Relaxed structures: Ga7N2P2As3

One point defect at a time was put into Ga7N2P2As3: P-on-N antisite (site 1 of 2); N-on-P antisite (site 1 of 2); Ga vacancy (site 4 of 7). The perfect cell has 28 atoms. Its lattice was held, and the atoms relaxed.

Ga7N2P2As3 (P1), relaxed in r2SCAN:
28
Lattice="-6.1481 1.8732 -0.0446 0 7.4929 0 1.037 -3.7464 -11.0814" pbc="T T T"
As -1.131 -0.001 -10.852
As -1.131 3.746 -10.852
Ga -1.687 -1.874 -9.464
Ga -1.687 1.873 -9.464
P -3.956 1.873 -9.116
P -3.956 5.62 -9.116
Ga -4.533 0 -7.876
Ga -4.533 3.747 -7.876
P -0.639 -1.873 -7.352
P -0.639 1.874 -7.352
Ga -1.055 0.001 -6.004
Ga -1.055 3.747 -6.004
As -3.494 0.001 -5.702
As -3.494 3.747 -5.702
Ga -4.259 1.874 -4.417
Ga -4.259 5.62 -4.417
N -0.178 0 -4.244
N -0.178 3.747 -4.244
Ga -0.834 1.874 -3.429
Ga -0.834 5.62 -3.429
N -2.777 1.873 -2.955
N -2.777 5.62 -2.955
Ga -3.121 3.747 -2.039
Ga -3.121 7.493 -2.039
As -5.491 3.745 -1.543
As -5.491 7.492 -1.543
Ga -5.957 1.872 -0.14
Ga -5.957 5.619 -0.14

Ga7N2P2As3 (P1), relaxed in PBEsol:
28
Lattice="-6.1347 1.8701 -0.0469 0 7.4802 0 1.0306 -3.7401 -11.0643" pbc="T T T"
As -1.134 -0.001 -10.842
As -1.134 3.739 -10.842
Ga -1.682 -1.871 -9.449
Ga -1.682 1.869 -9.449
P -3.95 1.87 -9.102
P -3.95 5.61 -9.102
Ga -4.524 0 -7.863
Ga -4.524 3.74 -7.863
P -0.642 -1.869 -7.338
P -0.642 1.871 -7.338
Ga -1.052 0.001 -5.992
Ga -1.052 3.741 -5.992
As -3.487 0.001 -5.689
As -3.487 3.741 -5.689
Ga -4.261 1.871 -4.401
Ga -4.261 5.611 -4.401
N -0.182 0 -4.229
N -0.182 3.74 -4.229
Ga -0.838 1.871 -3.433
Ga -0.838 5.611 -3.433
N -2.775 1.87 -2.954
N -2.775 5.61 -2.954
Ga -3.11 3.741 -2.049
Ga -3.11 7.481 -2.049
As -5.479 3.738 -1.552
As -5.479 7.479 -1.552
Ga -5.937 1.868 -0.143
Ga -5.937 5.609 -0.143

A neutral P-on-N antisite (site 1 of 2) in Ga7N2P2As3 (P1), 28-atom cell, relaxed in r2SCAN:
28
Lattice="-6.1481 1.8732 -0.0446 0 7.4929 0 1.037 -3.7464 -11.0814" pbc="T T T"
Ga -4.91 1.888 -11.115
As -1.149 3.734 -10.906
As -1.128 0.013 -10.826
Ga -1.709 -1.903 -9.538
Ga -1.693 1.904 -9.497
P -3.934 1.882 -9.053
P -3.96 5.613 -9.137
Ga -4.53 -0.011 -7.896
Ga -4.524 3.761 -7.874
P -0.631 -1.936 -7.48
P -0.638 1.925 -7.423
Ga -1.14 -0.031 -6.308
Ga -1.037 3.769 -6.026
As -3.484 -0.046 -5.739
As -3.442 3.804 -5.735
Ga -3.94 1.891 -4.439
Ga -4.25 5.609 -4.382
P -0.141 -0.003 -4.247
N -0.188 3.751 -4.239
Ga -0.855 2.066 -3.316
Ga -0.915 5.432 -3.339
N -2.762 1.944 -2.864
N -2.851 5.559 -2.898
Ga -3.205 3.755 -1.952
Ga -3.147 7.475 -2.037
As -5.51 7.445 -1.499
As -5.532 3.787 -1.439
Ga -5.982 1.853 -0.147

A neutral P-on-N antisite (site 1 of 2) in Ga7N2P2As3 (P1), 28-atom cell, relaxed in PBEsol:
28
Lattice="-6.1347 1.8701 -0.0469 0 7.4802 0 1.0306 -3.7401 -11.0643" pbc="T T T"
Ga -4.889 1.888 -11.098
As -1.155 3.726 -10.901
As -1.124 0.014 -10.813
Ga -1.704 -1.901 -9.528
Ga -1.688 1.902 -9.482
P -3.954 5.602 -9.127
P -3.925 1.879 -9.033
Ga -4.519 -0.014 -7.881
Ga -4.516 3.757 -7.86
P -0.633 -1.938 -7.47
P -0.643 1.923 -7.408
Ga -1.135 -0.034 -6.297
Ga -1.035 3.764 -6.015
As -3.477 -0.052 -5.722
As -3.438 3.807 -5.722
Ga -3.935 1.89 -4.43
Ga -4.258 5.601 -4.36
P -0.142 -0.004 -4.231
N -0.192 3.745 -4.229
Ga -0.859 2.066 -3.316
Ga -0.927 5.42 -3.341
N -2.758 1.941 -2.857
N -2.852 5.549 -2.893
Ga -3.135 7.469 -2.054
Ga -3.197 3.748 -1.953
As -5.498 7.43 -1.514
As -5.524 3.78 -1.445
Ga -5.965 1.845 -0.153

A neutral N-on-P antisite (site 1 of 2) in Ga7N2P2As3 (P1), 28-atom cell, relaxed in r2SCAN:
28
Lattice="-6.1481 1.8732 -0.0446 0 7.4929 0 1.037 -3.7464 -11.0814" pbc="T T T"
As -1.159 -0.076 -10.773
As -1.134 3.805 -10.709
Ga -1.729 1.84 -9.459
Ga -1.583 -1.853 -9.106
P -4.029 1.82 -9.096
P -3.938 5.672 -9.037
Ga -4.551 3.746 -7.909
Ga -4.814 -0.006 -7.811
P -0.651 1.876 -7.368
N -0.609 -1.871 -7.304
Ga -1.002 -0.184 -6.174
Ga -1.004 3.935 -6.147
As -3.483 -0.038 -5.777
As -3.455 3.789 -5.742
Ga -4.186 1.857 -4.481
N -0.149 -0.063 -4.379
Ga -4.245 5.639 -4.417
N -0.169 3.809 -4.341
Ga -0.829 1.868 -3.534
Ga -0.81 5.631 -3.456
N -2.758 1.863 -2.976
N -2.757 5.632 -2.923
Ga -3.125 3.727 -2.016
Ga -3.104 7.515 -1.983
As -5.518 3.739 -1.586
As -5.495 7.505 -1.524
Ga -5.94 1.882 -0.095
Ga -5.996 5.617 -0.147

A neutral N-on-P antisite (site 1 of 2) in Ga7N2P2As3 (P1), 28-atom cell, relaxed in PBEsol:
28
Lattice="-6.1347 1.8701 -0.0469 0 7.4802 0 1.0306 -3.7401 -11.0643" pbc="T T T"
As -1.167 -0.088 -10.763
As -1.138 3.806 -10.696
Ga -1.725 1.834 -9.444
Ga -1.576 -1.851 -9.073
P -4.023 1.814 -9.083
P -3.927 5.668 -9.025
Ga -4.543 3.741 -7.898
Ga -4.807 -0.005 -7.795
P -0.656 1.874 -7.354
N -0.609 -1.868 -7.284
Ga -0.998 -0.186 -6.163
Ga -0.999 3.932 -6.136
As -3.472 -0.041 -5.766
As -3.446 3.785 -5.734
Ga -4.191 1.855 -4.467
N -0.15 -0.058 -4.367
Ga -4.247 5.628 -4.396
N -0.172 3.798 -4.328
Ga -0.83 1.865 -3.545
Ga -0.817 5.622 -3.458
N -2.756 1.86 -2.98
N -2.757 5.621 -2.921
Ga -3.114 3.718 -2.03
Ga -3.091 7.505 -1.993
As -5.508 3.733 -1.596
As -5.484 7.494 -1.532
Ga -5.921 1.882 -0.096
Ga -5.981 5.605 -0.149

A neutral Ga vacancy (site 4 of 7) in Ga7N2P2As3 (P1), 28-atom cell, relaxed in r2SCAN (doubtful: the result may have an error that comes from the set-up or the analysis):
27
Lattice="-6.1481 1.8732 -0.0446 0 7.4929 0 1.037 -3.7464 -11.0814" pbc="T T T"
As -1.387 3.715 -10.952
As -1.095 0.088 -10.896
Ga -1.769 -1.819 -9.517
Ga -1.74 1.883 -9.371
P -4.086 5.657 -9.167
P -4.007 1.831 -9.072
Ga -4.51 3.762 -7.895
Ga -4.633 -0.012 -7.848
P -0.746 -1.878 -7.372
P -0.609 1.914 -7.296
Ga -1.079 0.016 -6.015
Ga -1.054 3.759 -5.9
As -3.501 0.04 -5.722
As -3.524 3.782 -5.722
Ga -4.256 1.873 -4.315
Ga -4.246 5.714 -4.296
N -0.24 -0.085 -4.182
N -0.063 4.007 -4.232
Ga -0.984 5.6 -3.663
Ga -1.046 1.51 -3.217
N -2.752 5.38 -3.08
N -2.806 2.084 -3.043
Ga -3.085 3.749 -2.136
As -5.517 3.742 -1.556
As -4.537 7.432 -1.324
Ga -5.959 9.222 -0.277
Ga -5.876 5.71 -0.15

A neutral Ga vacancy (site 4 of 7) in Ga7N2P2As3 (P1), 28-atom cell, relaxed in PBEsol (doubtful: the result may have an error that comes from the set-up or the analysis):
27
Lattice="-6.1347 1.8701 -0.0469 0 7.4802 0 1.0306 -3.7401 -11.0643" pbc="T T T"
As -1.089 0.094 -10.882
As -1.367 3.698 -10.949
Ga -1.759 -1.822 -9.513
Ga -1.739 1.88 -9.349
P -4.081 5.638 -9.179
P -4.008 1.829 -9.065
Ga -4.496 3.759 -7.885
Ga -4.626 -0.024 -7.848
P -0.754 -1.889 -7.358
P -0.61 1.909 -7.275
Ga -1.072 0.006 -5.998
Ga -1.067 3.749 -5.881
As -3.501 0.031 -5.713
As -3.527 3.778 -5.702
Ga -4.265 1.865 -4.3
Ga -4.256 5.701 -4.275
N -0.231 -0.079 -4.168
N -0.099 3.953 -4.178
Ga -0.995 5.603 -3.641
Ga -1.013 1.612 -3.255
N -2.765 5.391 -3.051
N -2.81 2.074 -3.029
Ga -3.097 3.743 -2.128
As -5.508 3.736 -1.542
As -4.469 7.411 -1.379
Ga -5.946 9.166 -0.311
Ga -5.847 5.732 -0.168
